Relaxed structures: In5AlP6

In In5AlP6, one P atom in 12 (site 3 of 6) was replaced by S or As. All runs used one cell of 24 atoms, in which the atoms and the lattice relaxed.

S substituting for P (site 3 of 6) in In5AlP6 (Pm), 1 in 12, relaxed in PBE (Quantum ESPRESSO):
24
Lattice="-7.2456 4.1752 0.0028 7.2456 4.1752 -0.0028 0.0044 -4.1752 -10.2454" pbc="T T T"
Al 3.616 -2.088 -10.239
In 0.004 0 -10.244
In 7.25 0 -10.246
Al 3.62 2.088 -10.231
P -2.53 0.003 -9.518
P 4.716 -0.003 -9.521
P 1.332 -2.088 -9.444
P 1.333 2.088 -9.442
In -2.473 -0.057 -6.94
In 4.773 0.057 -6.943
In -6.002 2.088 -6.861
In 1.312 2.088 -6.867
S -1.213 2.088 -6.029
P 6.047 2.088 -6.017
P 2.432 -0.015 -5.906
P 2.432 4.19 -5.906
In 6.004 2.088 -3.421
In -1.241 2.088 -3.347
In -4.802 4.179 -3.317
In 2.444 4.171 -3.32
P -0.006 -0.007 -2.578
P -0.006 4.182 -2.578
P -3.628 2.088 -2.382
P 3.633 2.088 -2.393

As substituting for P (site 3 of 6) in In5AlP6 (Pm), 1 in 12, relaxed in PBE (Quantum ESPRESSO):
24
Lattice="-7.2325 4.1725 -0.0028 7.2325 4.1725 0.0028 -0.0035 -4.1725 -10.2195" pbc="T T T"
In -0.002 0.006 -10.206
In -0.002 4.167 -10.206
P -2.536 -0.006 -9.502
P 4.696 0.006 -9.499
P 1.32 -2.086 -9.405
P 1.33 2.086 -9.404
In -2.458 -0.038 -6.916
In 4.774 0.038 -6.913
In -6.005 2.086 -6.819
In 1.275 2.086 -6.823
As -1.22 2.086 -5.996
P 6.015 2.086 -6.003
P 2.425 -0.004 -5.907
P 2.425 4.177 -5.907
In 5.998 2.086 -3.415
In -1.231 2.086 -3.345
In -4.798 4.177 -3.335
In 2.435 4.168 -3.332
P -0.003 -0.011 -2.551
P -0.003 4.184 -2.551
P -3.624 2.086 -2.401
P 3.624 2.086 -2.397
Al -3.626 2.086 -0.015
Al 3.61 2.086 0.001
